Relaxed structures from a DFT study of Ge (Fd-3m) with Al on 0.463% of the Ge sites (2.0×10²⁰ cm⁻³); periodic array of neutral dopants, at the undoped r2SCAN lattice

They can include metastable forms, forms that only their symmetry keeps from distorting, and reference structures, such as a clean host or a free molecule. Many lattices were held, and may come from another functional.

A doped cell (1 Al and 215 Ge atoms), relaxed in r2SCAN on the undoped crystal's lattice:
216
Lattice="17.0294 0 0 0 17.0294 0 0 0 17.0294" pbc="T T T"
Ge 0.71 0.687 0.71
Ge 6.386 0.71 0.709
Ge 12.062 0.732 0.71
Ge 3.543 3.544 0.705
Ge 9.226 3.548 0.71
Ge 14.878 3.548 0.71
Ge 0.705 6.381 0.705
Ge 6.386 6.385 0.71
Ge 12.062 6.384 0.71
Ge 3.547 9.224 0.71
Ge 9.225 9.224 0.71
Ge 14.901 9.224 0.709
Ge 0.71 12.064 0.71
Ge 6.386 12.063 0.71
Ge 12.067 12.067 0.705
Ge 3.546 14.901 0.71
Ge 9.229 14.905 0.705
Ge 14.923 14.9 0.71
Ge 4.966 2.129 2.128
Ge 10.636 2.124 2.136
Ge 16.318 2.127 2.116
Ge 2.127 4.965 2.127
Ge 7.806 4.966 2.128
Ge 13.487 4.975 2.136
Ge 4.966 7.805 2.128
Ge 10.644 7.805 2.128
Ge 16.32 7.804 2.128
Ge 2.128 10.644 2.128
Ge 7.806 10.644 2.128
Ge 13.481 10.645 2.128
Ge 4.967 13.482 2.128
Ge 10.645 13.483 2.127
Ge 16.315 13.474 2.136
Ge 2.136 16.325 2.136
Ge 7.806 16.319 2.128
Ge 13.483 16.321 2.116
Ge 14.901 0.71 3.541
Ge 0.705 3.544 3.543
Ge 6.386 3.548 3.547
Ge 12.062 3.548 3.546
Ge 3.547 6.385 3.547
Ge 9.225 6.386 3.548
Ge 0.71 9.224 3.547
Ge 6.386 9.224 3.547
Ge 12.062 9.224 3.547
Ge 3.548 12.063 3.548
Ge 9.225 12.063 3.547
Ge 0.71 14.901 3.546
Ge 6.386 14.901 3.547
Ge 12.067 14.905 3.543
Ge 3.554 0.709 3.554
Ge 9.219 0.71 3.554
Ge 14.9 6.392 3.554
Ge 14.901 12.057 3.554
Ge 2.128 2.129 4.966
Ge 7.802 2.129 4.97
Ge 13.483 2.128 4.965
Ge 4.966 4.967 4.966
Ge 10.644 4.966 4.967
Ge 16.32 4.966 4.966
Ge 2.128 7.805 4.966
Ge 7.805 7.805 4.967
Ge 13.481 7.808 4.97
Ge 4.967 10.643 4.967
Ge 10.644 10.644 4.966
Ge 16.32 10.641 4.97
Ge 2.128 13.482 4.967
Ge 7.806 13.482 4.966
Ge 13.481 13.483 4.966
Ge 4.97 16.319 4.97
Ge 10.644 16.319 4.966
Ge 16.319 16.321 4.965
Ge 0.709 0.71 6.386
Ge 6.386 0.71 6.386
Ge 12.063 0.71 6.386
Ge 3.547 3.548 6.386
Ge 9.225 3.548 6.386
Ge 14.901 3.547 6.386
Ge 0.71 6.385 6.386
Ge 6.386 6.386 6.386
Ge 12.062 6.385 6.386
Ge 3.547 9.224 6.386
Ge 9.225 9.224 6.386
Ge 14.901 9.224 6.386
Ge 0.71 12.063 6.386
Ge 6.386 12.063 6.386
Ge 12.062 12.063 6.386
Ge 3.547 14.901 6.386
Ge 9.225 14.901 6.386
Ge 14.901 14.902 6.386
Ge 4.97 2.129 7.802
Ge 10.644 2.129 7.806
Ge 16.319 2.128 7.807
Ge 2.128 4.966 7.806
Ge 7.806 4.967 7.806
Ge 13.481 4.966 7.806
Ge 4.967 7.805 7.805
Ge 10.644 7.805 7.806
Ge 16.32 7.808 7.802
Ge 2.128 10.644 7.806
Ge 7.805 10.643 7.805
Ge 13.481 10.641 7.802
Ge 4.966 13.482 7.806
Ge 10.644 13.482 7.806
Ge 16.32 13.483 7.806
Ge 2.128 16.319 7.806
Ge 7.802 16.319 7.802
Ge 13.483 16.321 7.807
Ge 3.554 0.71 9.219
Ge 9.219 0.709 9.219
Ge 14.901 0.71 9.231
Ge 0.71 3.548 9.226
Ge 6.386 3.548 9.225
Ge 12.067 3.544 9.229
Ge 3.548 6.386 9.225
Ge 9.225 6.385 9.225
Ge 14.901 6.392 9.219
Ge 0.71 9.224 9.225
Ge 6.386 9.224 9.225
Ge 12.062 9.224 9.225
Ge 3.547 12.063 9.225
Ge 9.225 12.063 9.225
Ge 14.9 12.057 9.219
Ge 0.705 14.905 9.229
Ge 6.386 14.901 9.225
Ge 12.062 14.901 9.226
Ge 2.136 2.124 10.636
Ge 7.806 2.129 10.644
Ge 4.967 4.966 10.644
Ge 10.645 4.965 10.645
Ge 16.315 4.975 10.636
Ge 2.128 7.805 10.644
Ge 7.806 7.805 10.644
Ge 13.481 7.804 10.644
Ge 4.966 10.644 10.644
Ge 10.644 10.644 10.644
Ge 16.32 10.645 10.644
Ge 2.127 13.483 10.645
Ge 7.806 13.482 10.644
Ge 13.487 13.474 10.636
Ge 4.966 16.319 10.644
Ge 10.636 16.325 10.636
Ge 13.483 2.127 10.656
Ge 16.318 16.321 10.656
Ge 0.71 0.732 12.062
Ge 6.386 0.71 12.063
Ge 12.062 0.687 12.062
Ge 3.546 3.548 12.062
Ge 9.229 3.544 12.067
Ge 14.923 3.548 12.062
Ge 0.71 6.384 12.062
Ge 6.386 6.385 12.062
Ge 12.067 6.381 12.067
Ge 3.547 9.224 12.062
Ge 9.225 9.224 12.062
Ge 14.901 9.224 12.063
Ge 0.705 12.067 12.067
Ge 6.386 12.063 12.062
Ge 12.062 12.064 12.062
Ge 3.543 14.905 12.067
Ge 9.226 14.901 12.062
Ge 14.878 14.9 12.062
Ge 4.965 2.128 13.483
Ge 10.656 2.127 13.483
Ge 16.316 2.125 13.485
Ge 2.136 4.975 13.487
Ge 7.806 4.966 13.481
Ge 13.483 4.954 13.483
Ge 4.97 7.808 13.481
Ge 10.644 7.804 13.481
Ge 16.319 7.803 13.483
Ge 2.128 10.645 13.481
Ge 7.802 10.641 13.481
Ge 13.483 10.646 13.483
Ge 4.966 13.483 13.481
Ge 10.636 13.474 13.487
Ge 16.318 13.494 13.483
Ge 2.116 16.321 13.483
Ge 7.807 16.321 13.483
Ge 13.485 16.324 13.485
Ge 3.541 0.71 14.901
Ge 9.231 0.71 14.901
Al 14.901 0.71 14.901
Ge 0.71 3.548 14.878
Ge 6.386 3.547 14.901
Ge 12.062 3.548 14.923
Ge 3.554 6.392 14.9
Ge 9.219 6.392 14.901
Ge 14.901 6.379 14.901
Ge 0.709 9.224 14.901
Ge 6.386 9.224 14.901
Ge 12.063 9.224 14.901
Ge 3.554 12.057 14.901
Ge 9.219 12.057 14.9
Ge 14.901 12.069 14.901
Ge 0.71 14.9 14.923
Ge 6.386 14.902 14.901
Ge 12.062 14.9 14.878
Ge 2.116 2.127 16.318
Ge 7.807 2.128 16.319
Ge 13.485 2.125 16.316
Ge 4.966 4.966 16.32
Ge 10.636 4.975 16.315
Ge 16.318 4.954 16.318
Ge 2.128 7.804 16.32
Ge 7.802 7.808 16.32
Ge 13.483 7.803 16.319
Ge 4.97 10.641 16.32
Ge 10.644 10.645 16.32
Ge 16.319 10.646 16.319
Ge 2.136 13.474 16.315
Ge 7.806 13.483 16.32
Ge 13.483 13.494 16.318
Ge 4.965 16.321 16.319
Ge 10.656 16.321 16.318
Ge 16.316 16.324 16.316
